Tetragonal NbW5Mo2 from first principles

This crystal was derived from NbW5Mo2 (I4/mmm) by rearranging the Nb and Mo atoms into a pattern of space group P4/mmm.

How was it computed?
We optimised the atoms and lattice with plane-wave r2SCAN in our DFT code, keeping the symmetry. We then ran the hybrid HSE06 (our DFT code) on the result. For comparison we relaxed it with PBEsol (our DFT code).

Computing times, on virtual CPUs of a shared AMD EPYC server
Method | k-points | One run
r2SCAN (our DFT code) | 5×5×5 | 83 s on 1 CPU
r2SCAN (VASP) | 5×5×5 | not given
PBEsol (our DFT code) | 5×5×5 | 38 s on 1 CPU
MS-B86bl (VASP) | 5×5×5 | not given
HSE06 (our DFT code) | 5×5×5 | 94 s on 8 CPUs
HISS (our DFT code) | 5×5×5 | 81 s on 8 CPUs
One run is the wall time to compute the 16-atom cell from scratch, at fixed geometry with those k-points, plus any analysis of its bands, orbitals and charges, which differs between methods.

HSE06 tends to make a metal's bands too wide and its moments too large, so a GGA is often nearer to measurement. The density of states is a broadened average over interpolated bands, and can be 20% or more from the value at the Fermi level itself.

Where are the atoms?
The crystal is tetragonal (P4/mmm). Its primitive cell in extended XYZ format, in Å:
16
Lattice="-6.3545 0 0 0 -6.3597 0 0 0 6.3545" pbc="T T T"
Nb 0 0 0
Nb -3.177 0 3.177
Mo -3.177 -3.18 3.177
Mo 0 -3.18 0
Mo -3.177 0 0
Mo 0 -3.18 3.177
W 0 0 3.177
W -3.177 -3.18 0
W -4.766 -4.755 1.589
W -1.588 -1.605 4.765
W -1.588 -4.755 1.589
W -4.766 -1.605 4.765
W -4.766 -4.755 4.765
W -1.588 -1.605 1.589
W -4.766 -1.605 1.589
W -1.588 -4.755 4.765

What is known of its stability?
At 0 K, PBEsol finds no imaginary vibration at the zone centre.

What does the calculation predict?
Property | r2SCAN | HSE06 | PBEsol
Formation energy (eV/atom) | −0.032 | n/a | −0.037
Volume per atom (Å³) | 16.05 | n/a | 15.77
Bulk modulus (GPa) | n/a | n/a | 296
Density of states within 0.4 eV of E_F (states/eV per atom) | 0.42 | 0.33 | 0.46
Shear modulus (GPa) | n/a | n/a | 148

It has no band gap in r2SCAN, and the states at the Fermi level are mainly W d and Mo d. It has none in HSE06 or HISS either.